Relaxed structures: TaRuCo2

The amount of Pd in TaRuCo2 was varied, by putting it in place of one Ru atom in cells of 32 and 16 atoms. In each cell the atoms and the lattice relaxed.

Pd substituting for Ru in TaRuCo2 (P4/mmm), 12.5% Pd, relaxed in PBE (VASP):
{"group": "I4/mmm", "cell": {"a": 7.495, "c": 14.826}, "sites": [["Co", "16n", 0, 0.2497, 0.1251], ["Co", "16n", 0, 0.2516, 0.3745], ["Pd", "2b", 0, 0, 0.5], ["Ru", "2a", 0, 0, 0], ["Ru", "4c", 0, 0.5, 0], ["Ru", "4d", 0, 0.5, 0.25], ["Ru", "4e", 0, 0, 0.2511], ["Ta", "8f", 0.25, 0.25, 0.25], ["Ta", "8h", 0.2465, 0.2465, 0]]}

Pd substituting for Ru in TaRuCo2 (P4/mmm), 25% Pd, relaxed in PBE (VASP):
{"group": "I4/mmm", "cell": {"a": 7.51, "c": 7.399}, "sites": [["Co", "16n", 0, 0.2509, 0.2515], ["Pd", "2a", 0, 0, 0], ["Ru", "2b", 0, 0, 0.5], ["Ru", "4c", 0, 0.5, 0], ["Ta", "8h", 0.2466, 0.2466, 0.5]]}
